Relaxed structures: Sb2SSeTe

Sheets with different numbers of (0001) layers were taken from layered Sb2SSeTe, stacked as in the bulk. Each sheet stands free in vacuum, and its atoms and in-plane lattice relaxed.

A sheet of Sb2SSeTe (R3m), 3 layers, relaxed in PBE+D3(BJ) (VASP):
15
Lattice="4.053 0 0 -2.0265 3.51 0 0 0 38.8959" pbc="T T F"
S 0 2.34 6.466
Sb 2.026 1.17 7.79
Te 0 0 9.873
Sb 0 2.34 11.95
Se 2.026 1.17 13.5
S 0 0 15.935
Sb 0 2.34 17.271
Te 2.026 1.17 19.342
Sb 0 0 21.422
Se 0 2.34 22.967
S 2.026 1.17 25.397
Sb 0 0 26.738
Te 0 2.34 28.806
Sb 2.026 1.17 30.891
Se 0 0 32.432
